Computed properties of VIn2Ga2 (Fmmm)

VIn2Ga2 was derived from MnGa4 (Im-3m) by replacing Mn by V, then replacing 50% of the Ga by In in an ordered pattern.

The geometry is from r2SCAN (VASP, 500 eV cutoff) under symmetry constraints. Values from PBEsol (VASP) and the machine-learned potential MACE-MPA-0 follow a separate relaxation.

Computing times, on virtual CPUs of a shared AMD EPYC server
Method | k-points | One run
r2SCAN (VASP) | 10×10×10 | not given
r2SCAN (GPAW) | 10×10×10 | 13 min on 8 CPUs
PBEsol (VASP) | 10×10×10 | not given
MACE-MPA-0 | n/a | under 1 s on 1 CPU
PBEsol+DMFT (w2dynamics) | 8×8×8 | not given
One run is the wall time to compute the 5-atom cell from scratch, at fixed geometry with those k-points, plus any analysis of its bands, orbitals and charges, which differs between methods. DMFT's k-points and times are for primitive cells, which can have fewer atoms, and one run covers its bands and all the iterations of its loop.

r2SCAN tends to overstate a metal's moments. The density of states is a broadened average over interpolated bands, and can be 20% or more from the value at the Fermi level itself. Bulk VIn2Ga2 was computed with parallel spins. At its relaxed geometry under PBEsol, one antiparallel start ends within 15 meV per magnetic atom, so the true order is left open. That test may not hold for r2SCAN, which finds much larger moments.

Property | Method and value
Formation energy (eV/atom) | r2SCAN gives −0.046, PBEsol gives 0.021, MACE-MPA-0 gives 0.011
Spin moment per atom (μB) | r2SCAN gives 0.19, PBEsol gives 0.13
Volume per atom (Å³) | r2SCAN gives 22.04, PBEsol gives 21.52, MACE-MPA-0 gives 22.00
Bulk modulus (GPa) | MACE-MPA-0 gives 65
Density of states within 0.4 eV of E_F (states/eV per atom) | r2SCAN gives 0.53, PBEsol gives 0.80

It has no band gap in r2SCAN, and the states at the Fermi level are mainly V d. Dynamical mean-field theory (PBEsol+DMFT in w2dynamics; U = 4.9 eV and J = 0.64 eV on V d) describes the paramagnet at 600 K. Such results depend on U and J. The paramagnet is a metal whose quasiparticles are damped, so its mass enhancement is rough. It has a mass enhancement of 1.5 and no large unscreened d moment.

At 0 K, MACE-MPA-0 finds no imaginary vibration in a supercell of 40 atoms. Its r2SCAN energy of mixing from VGa4 and VIn4 in the Im-3m structure is +15 meV/atom.

The crystal is orthorhombic (Fmmm). Its primitive cell in extended XYZ format, in Å:
5
Lattice="-3.0511 2.844 2.844 3.0511 -3.1756 3.1756 3.0511 3.1756 -3.1756" pbc="T T T"
V 0 0 0
Ga 1.526 1.422 1.422
Ga -1.526 1.422 1.422
In 1.526 1.588 -1.588
In 1.526 -1.588 1.588